Trigonal K3RbSeTe from first principles

This crystal was built from Rb4SeTe (R-3m) by replacing 75% of the Rb by K in an ordered pattern.

Method
The geometry is from r2SCAN (our DFT code, 500 eV cutoff) under symmetry constraints. Single-point runs followed with the hybrid HSE06 (our DFT code). Values from PBEsol (our DFT code) follow a separate relaxation.

Computing times, on virtual CPUs of a shared AMD EPYC server
Method | k-points | One run
r2SCAN (our DFT code) | 5×5×5 | 49 s on 1 CPU
PBEsol (our DFT code) | 5×5×5 | 29 s on 1 CPU
mBEEF (VASP) | 5×5×5 | not given
HSE06 (our DFT code) | 3×3×3 | 36 s on 1 CPU
RS-DDH (our DFT code) | 3×3×3 | 56 s on 1 CPU
RPA@r2SCAN (VASP) | n/a | not given
One run is the wall time to compute the 6-atom cell from scratch, at fixed geometry with those k-points, plus any analysis of its bands, orbitals and charges, which differs between methods. One run of RS-DDH (our DFT code) leaves out the run for its permittivity. The RPA's time for a cell covers about twenty starts of its program, on the primitive cell and several k-meshes, which count as one run.

Spin-orbit coupling is left out of the properties listed below, though the crystal holds Te.

Properties
Property | r2SCAN | HSE06 | PBEsol
Band gap (eV) | 2.42 | 2.78 | 2.01
Formation energy (eV/atom) | −1.247 | n/a | −1.032
Volume per atom (Å³) | 43.08 | n/a | 41.68
Mean static permittivity | 5.7 | n/a | 6.2
Bulk modulus (GPa) | n/a | n/a | 15
Harmonic-mean electron mass (m_e) | 0.326 | n/a | 0.302

In r2SCAN the gap is direct; the valence edge is mainly Te p; the conduction edge is mainly K s and Rb s. The hybrid RS-DDH in our DFT code disagrees on the band gap, giving 3.80 eV.

Stability
At 0 K, r2SCAN finds no imaginary vibration at the zone centre. The RPA's numerical error is about 5 meV per atom in a crystal with a clear gap and 15 in one without, or at times three times that, so it doesn't resolve smaller differences. In RPA@r2SCAN (VASP), at the r2SCAN geometry, this crystal's formation energy from the elements is −1.245 eV/atom, and its energy of mixing from Rb4SeTe and K4SeTe in the R-3m structure is 0.7 meV/atom.

Structure
The crystal is trigonal (R3m). Its primitive cell in POSCAR format:
K3RbSeTe
1.0
-1.6409 4.6405 -2.8418
1.6409 -4.6405 -2.8418
-8.1649 -4.6275 2.8418
Se K Rb Te
1 3 1 1
Direct
0.9973 0.4987 0.496
0.2576 0.1288 0.3864
0.7591 0.3796 0.1387
0.2427 0.6213 0.864
0.7402 0.8701 0.6103
0.0031 0.0016 0.0047